Relaxed structures: LiTaO3

In LiTaO3, one Ta atom in 8 was replaced by Co, Ni or Zn. All runs used one cell of 40 atoms, in which the atoms and the lattice relaxed.

Co substituting for Ta in LiTaO3 (R3c), 1 in 8, spin-polarized, relaxed in r2SCAN:
{"group": "R3", "cell": {"a": 10.232, "c": 13.731}, "sites": [["Co", "3a", 0, 0, 0.7729], ["Li", "3a", 0, 0, 0.5016], ["Li", "3a", 0, 0, 0.9843], ["Li", "9b", 0.0066, 0.5036, 0.4966], ["Li", "9b", 0.1664, 0.3359, 0.3325], ["O", "9b", 0.0216, 0.1718, 0.2118], ["O", "9b", 0.0217, 0.8587, 0.7129], ["O", "9b", 0.0233, 0.6721, 0.2136], ["O", "9b", 0.0233, 0.3527, 0.7114], ["O", "9b", 0.147, 0.6749, 0.7129], ["O", "9b", 0.1503, 0.4771, 0.213], ["O", "9b", 0.1603, 0.0196, 0.8757], ["O", "9b", 0.1611, 0.1447, 0.3791], ["Ta", "3a", 0, 0, 0.2807], ["Ta", "9b", 0.166, 0.8316, 0.1158], ["Ta", "9b", 0.1667, 0.3396, 0.6126]]}

Co substituting for Ta in LiTaO3 (R3c), 1 in 8, spin-polarized, relaxed in PBEsol (doubtful):
{"group": "R3", "cell": {"a": 10.212, "c": 13.648}, "sites": [["Co", "3a", 0, 0, 0.7793], ["Li", "3a", 0, 0, 0.5004], ["Li", "3a", 0, 0, 0.9863], ["Li", "9b", 0.0094, 0.5059, 0.4961], ["Li", "9b", 0.1695, 0.3395, 0.3351], ["O", "9b", 0.0203, 0.1714, 0.2105], ["O", "9b", 0.0223, 0.3536, 0.7092], ["O", "9b", 0.0237, 0.8621, 0.7139], ["O", "9b", 0.0244, 0.6736, 0.2149], ["O", "9b", 0.1475, 0.6764, 0.713], ["O", "9b", 0.1506, 0.4776, 0.2117], ["O", "9b", 0.1591, 0.0226, 0.8733], ["O", "9b", 0.1607, 0.1455, 0.3787], ["Ta", "3a", 0, 0, 0.2807], ["Ta", "9b", 0.1655, 0.8315, 0.1159], ["Ta", "9b", 0.1655, 0.3372, 0.6132]]}

Co substituting for Ta in LiTaO3 (R3c), 1 in 8, spin-polarized, relaxed in r2SCAN+rVV10:
{"group": "R3", "cell": {"a": 10.19, "c": 13.688}, "sites": [["Co", "3a", 0, 0, 0.7733], ["Li", "3a", 0, 0, 0.5009], ["Li", "3a", 0, 0, 0.9848], ["Li", "9b", 0.0066, 0.5036, 0.4963], ["Li", "9b", 0.1669, 0.3362, 0.3323], ["O", "9b", 0.0204, 0.172, 0.2119], ["O", "9b", 0.0211, 0.8578, 0.7129], ["O", "9b", 0.0222, 0.6726, 0.2138], ["O", "9b", 0.0222, 0.3514, 0.7114], ["O", "9b", 0.1486, 0.6751, 0.7129], ["O", "9b", 0.1516, 0.4782, 0.2131], ["O", "9b", 0.16, 0.0187, 0.8754], ["O", "9b", 0.1607, 0.1459, 0.3794], ["Ta", "3a", 0, 0, 0.2808], ["Ta", "9b", 0.166, 0.8316, 0.1159], ["Ta", "9b", 0.1667, 0.3395, 0.6127]]}

Co substituting for Ta in LiTaO3 (R3c), 1 in 8, spin-polarized, relaxed in HSE06:
{"group": "R3", "cell": {"a": 10.238, "c": 13.728}, "sites": [["Co", "3a", 0, 0, 0.772], ["Li", "3a", 0, 0, 0.5023], ["Li", "3a", 0, 0, 0.9835], ["Li", "9b", 0.0062, 0.5035, 0.4974], ["Li", "9b", 0.1658, 0.3353, 0.3328], ["O", "9b", 0.0218, 0.8597, 0.713], ["O", "9b", 0.0232, 0.1717, 0.2116], ["O", "9b", 0.0243, 0.354, 0.7111], ["O", "9b", 0.0245, 0.6715, 0.2133], ["O", "9b", 0.1454, 0.6752, 0.7128], ["O", "9b", 0.1488, 0.476, 0.2125], ["O", "9b", 0.1602, 0.0198, 0.8762], ["O", "9b", 0.1613, 0.1435, 0.3788], ["Ta", "3a", 0, 0, 0.281], ["Ta", "9b", 0.1659, 0.8314, 0.116], ["Ta", "9b", 0.1665, 0.3398, 0.6126]]}

Ni substituting for Ta in LiTaO3 (R3c), 1 in 8, spin-polarized, relaxed in r2SCAN:
{"group": "R3", "cell": {"a": 10.214, "c": 13.653}, "sites": [["Li", "3a", 0, 0, 0.4999], ["Li", "3a", 0, 0, 0.9863], ["Li", "9b", 0.0092, 0.5054, 0.4958], ["Li", "9b", 0.1692, 0.34, 0.3363], ["Ni", "3a", 0, 0, 0.7828], ["O", "9b", 0.0202, 0.1713, 0.2106], ["O", "9b", 0.0219, 0.3542, 0.7089], ["O", "9b", 0.0228, 0.8587, 0.7134], ["O", "9b", 0.0233, 0.6728, 0.2145], ["O", "9b", 0.1486, 0.6762, 0.7128], ["O", "9b", 0.151, 0.4778, 0.2116], ["O", "9b", 0.1594, 0.0217, 0.8733], ["O", "9b", 0.1608, 0.146, 0.3789], ["Ta", "3a", 0, 0, 0.2802], ["Ta", "9b", 0.1648, 0.8312, 0.1152], ["Ta", "9b", 0.165, 0.3356, 0.6134]]}

Ni substituting for Ta in LiTaO3 (R3c), 1 in 8, spin-polarized, relaxed in PBEsol:
{"group": "R3", "cell": {"a": 10.217, "c": 13.624}, "sites": [["Li", "3a", 0, 0, 0.4996], ["Li", "3a", 0, 0, 0.9862], ["Li", "9b", 0.01, 0.5061, 0.4965], ["Li", "9b", 0.1698, 0.34, 0.3368], ["Ni", "3a", 0, 0, 0.7828], ["O", "9b", 0.0202, 0.1713, 0.2102], ["O", "9b", 0.0218, 0.3546, 0.7081], ["O", "9b", 0.0239, 0.6735, 0.2146], ["O", "9b", 0.0244, 0.8593, 0.7131], ["O", "9b", 0.1483, 0.6765, 0.7129], ["O", "9b", 0.1508, 0.4776, 0.2111], ["O", "9b", 0.1595, 0.0232, 0.8729], ["O", "9b", 0.1607, 0.1456, 0.3785], ["Ta", "3a", 0, 0, 0.2805], ["Ta", "9b", 0.1647, 0.3346, 0.6142], ["Ta", "9b", 0.1647, 0.8311, 0.1157]]}

Ni substituting for Ta in LiTaO3 (R3c), 1 in 8, spin-polarized, relaxed in r2SCAN+rVV10:
{"group": "R3", "cell": {"a": 10.175, "c": 13.609}, "sites": [["Li", "3a", 0, 0, 0.4994], ["Li", "3a", 0, 0, 0.9866], ["Li", "9b", 0.0091, 0.5053, 0.4956], ["Li", "9b", 0.1694, 0.3399, 0.3357], ["Ni", "3a", 0, 0, 0.7829], ["O", "9b", 0.019, 0.1716, 0.2107], ["O", "9b", 0.0209, 0.353, 0.7089], ["O", "9b", 0.0222, 0.6733, 0.2147], ["O", "9b", 0.0222, 0.8578, 0.7134], ["O", "9b", 0.1501, 0.6764, 0.7129], ["O", "9b", 0.1524, 0.4788, 0.2118], ["O", "9b", 0.1591, 0.0209, 0.8731], ["O", "9b", 0.1604, 0.147, 0.3791], ["Ta", "3a", 0, 0, 0.2803], ["Ta", "9b", 0.1647, 0.8312, 0.1152], ["Ta", "9b", 0.1649, 0.3354, 0.6135]]}

Ni substituting for Ta in LiTaO3 (R3c), 1 in 8, spin-polarized, relaxed in HSE06:
{"group": "R3", "cell": {"a": 10.209, "c": 13.711}, "sites": [["Li", "3a", 0, 0, 0.4996], ["Li", "3a", 0, 0, 0.9896], ["Li", "9b", 0.0071, 0.5038, 0.4968], ["Li", "9b", 0.169, 0.3401, 0.3349], ["Ni", "3a", 0, 0, 0.7894], ["O", "9b", 0.0218, 0.1712, 0.2096], ["O", "9b", 0.0222, 0.861, 0.7141], ["O", "9b", 0.0225, 0.355, 0.7086], ["O", "9b", 0.0245, 0.672, 0.2136], ["O", "9b", 0.1456, 0.6773, 0.7129], ["O", "9b", 0.1497, 0.477, 0.2106], ["O", "9b", 0.1595, 0.0218, 0.8749], ["O", "9b", 0.1607, 0.1451, 0.3779], ["Ta", "3a", 0, 0, 0.2796], ["Ta", "9b", 0.1645, 0.336, 0.6129], ["Ta", "9b", 0.1655, 0.8305, 0.115]]}

Zn substituting for Ta in LiTaO3 (R3c), 1 in 8, spin-polarized, relaxed in r2SCAN (doubtful):
{"group": "R3", "cell": {"a": 10.27, "c": 13.894}, "sites": [["Li", "3a", 0, 0, 0.5011], ["Li", "3a", 0, 0, 0.9856], ["Li", "9b", 0.0033, 0.4945, 0.9981], ["Li", "9b", 0.1629, 0.3362, 0.8317], ["O", "9b", 0.0049, 0.6863, 0.5386], ["O", "9b", 0.0122, 0.8409, 0.7062], ["O", "9b", 0.025, 0.3545, 0.7147], ["O", "9b", 0.0293, 0.174, 0.2129], ["O", "9b", 0.1452, 0.6754, 0.7119], ["O", "9b", 0.1532, 0.477, 0.2158], ["O", "9b", 0.1603, 0.1422, 0.3784], ["O", "9b", 0.1608, 0.0071, 0.8822], ["Ta", "3a", 0, 0, 0.2815], ["Ta", "9b", 0.1642, 0.8295, 0.115], ["Ta", "9b", 0.1669, 0.3421, 0.6103], ["Zn", "3a", 0, 0, 0.7877]]}

Zn substituting for Ta in LiTaO3 (R3c), 1 in 8, spin-polarized, relaxed in PBEsol:
{"group": "R3", "cell": {"a": 10.26, "c": 13.798}, "sites": [["Li", "3a", 0, 0, 0.4983], ["Li", "3a", 0, 0, 0.9861], ["Li", "9b", 0.0057, 0.502, 0.4967], ["Li", "9b", 0.1665, 0.3354, 0.3341], ["O", "9b", 0.0209, 0.6681, 0.2098], ["O", "9b", 0.0221, 0.354, 0.7107], ["O", "9b", 0.0232, 0.848, 0.7112], ["O", "9b", 0.0252, 0.1726, 0.2105], ["O", "9b", 0.1458, 0.6752, 0.7122], ["O", "9b", 0.1519, 0.4772, 0.212], ["O", "9b", 0.1604, 0.1432, 0.3775], ["O", "9b", 0.1621, 0.0156, 0.8803], ["Ta", "3a", 0, 0, 0.2801], ["Ta", "9b", 0.1638, 0.3341, 0.6138], ["Ta", "9b", 0.1651, 0.8301, 0.1152], ["Zn", "3a", 0, 0, 0.7871]]}

Zn substituting for Ta in LiTaO3 (R3c), 1 in 8, spin-polarized, relaxed in r2SCAN+rVV10:
{"group": "R3", "cell": {"a": 10.228, "c": 13.848}, "sites": [["Li", "3a", 0, 0, 0.5007], ["Li", "3a", 0, 0, 0.9858], ["Li", "9b", 0.0035, 0.4949, 0.9974], ["Li", "9b", 0.1629, 0.3358, 0.8309], ["O", "9b", 0.0045, 0.6849, 0.5388], ["O", "9b", 0.0117, 0.84, 0.7067], ["O", "9b", 0.0239, 0.3532, 0.7147], ["O", "9b", 0.0281, 0.1743, 0.213], ["O", "9b", 0.1469, 0.6758, 0.7121], ["O", "9b", 0.1546, 0.478, 0.2161], ["O", "9b", 0.16, 0.1434, 0.3786], ["O", "9b", 0.1604, 0.006, 0.8821], ["Ta", "3a", 0, 0, 0.2815], ["Ta", "9b", 0.1642, 0.8294, 0.1152], ["Ta", "9b", 0.1668, 0.3422, 0.6104], ["Zn", "3a", 0, 0, 0.7873]]}

Zn substituting for Ta in LiTaO3 (R3c), 1 in 8, spin-polarized, relaxed in HSE06:
{"group": "R3", "cell": {"a": 10.286, "c": 13.9}, "sites": [["Li", "3a", 0, 0, 0.5018], ["Li", "3a", 0, 0, 0.9878], ["Li", "9b", 0.0048, 0.4941, 0.9987], ["Li", "9b", 0.164, 0.3387, 0.834], ["O", "9b", 0.0058, 0.6881, 0.5376], ["O", "9b", 0.01, 0.8404, 0.704], ["O", "9b", 0.0269, 0.3557, 0.7148], ["O", "9b", 0.031, 0.1738, 0.2128], ["O", "9b", 0.1437, 0.6749, 0.7114], ["O", "9b", 0.1513, 0.4756, 0.2153], ["O", "9b", 0.1608, 0.1404, 0.378], ["O", "9b", 0.1613, 0.0067, 0.8822], ["Ta", "3a", 0, 0, 0.282], ["Ta", "9b", 0.1641, 0.8296, 0.1152], ["Ta", "9b", 0.167, 0.3429, 0.6099], ["Zn", "3a", 0, 0, 0.79]]}
